Computed properties of Cd5OS4 (I-4m2)

The starting structure is a calculated one, made by putting other elements into a structure from the Materials Project or the Crystallography Open Database and relaxing it with the learned potential PET-OMat.

How was it computed?
The geometry is from HSE06 (our DFT code, 420 eV cutoff) under symmetry constraints. Values from r2SCAN (our DFT code) and the machine-learned potential SevenNet-0 follow a separate relaxation.

Computing times, on virtual CPUs of a shared AMD EPYC server
Method | k-points | One run
HSE06 (our DFT code) | 7×7×7 | 87 s on 12 CPUs
r2SCAN (our DFT code) | 7×7×7 | 92 s on 2 CPUs
r2SCAN+D3(BJ) (our DFT code) | 7×7×7 | 74 s on 1 CPU
HISS (our DFT code) | 4×4×4 | 2 min on 2 CPUs
SevenNet-0 | n/a | under 1 s on 1 CPU
One run is the wall time to compute the 10-atom cell from scratch, at fixed geometry with those k-points, plus any analysis of its bands, orbitals and charges, which differs between methods.

The formation energy's elemental references include the S8 molecule.

Where are the atoms?
The crystal is tetragonal (I-4m2). Its primitive cell in extended XYZ format, in Å:
10
Lattice="0 -4.0821 0 4.0821 0 0 -2.0411 2.0411 13.9574" pbc="T T T"
O 2.041 0 6.979
S 2.041 0 1.511
S 2.041 0 12.447
S 0 -2.041 4.524
S 0 -2.041 9.433
Cd 0 0 0
Cd 0 0 6.016
Cd 2.041 -2.041 7.941
Cd 0 0 10.935
Cd 2.041 -2.041 3.022

What does the calculation predict?
Band gap (eV): HSE06 gives 1.71, r2SCAN gives 1.17
Formation energy (eV/atom): HSE06 gives −0.799, r2SCAN gives −0.866, SevenNet-0 gives −0.685
Volume per atom (Å³): HSE06 gives 23.26, r2SCAN gives 23.15, SevenNet-0 gives 24.19
Bulk modulus (GPa): SevenNet-0 gives 58
Harmonic-mean electron mass (m_e): r2SCAN gives 0.141
Harmonic-mean hole mass (m_e): r2SCAN gives 0.36

In HSE06 the gap is direct. Local-orbital LDA in the program CP2K disagrees on the band gap, giving 0.43 eV. PBEsol in our DFT code disagrees on the band gap, giving 0.65 eV.

What is known of its stability?
At 0 K, PBEsol in our DFT code finds no imaginary vibration at the zone centre.